Relaxed structures: Ti4MoAl3

One point defect at a time was put into Ti4MoAl3: Ti vacancy; Al-on-Mo antisite. The perfect cell has 32 atoms. Its lattice was held, and the atoms relaxed.

Ti4MoAl3 (P4/mmm), relaxed in r2SCAN+D3(BJ)-ATM:
{"group": "P4/mmm", "cell": {"a": 4.318, "c": 6.764}, "sites": [["Al", "1b", 0, 0, 0.5], ["Al", "1c", 0.5, 0.5, 0], ["Al", "1d", 0.5, 0.5, 0.5], ["Mo", "1a", 0, 0, 0], ["Ti", "4i", 0, 0.5, 0.2427]]}
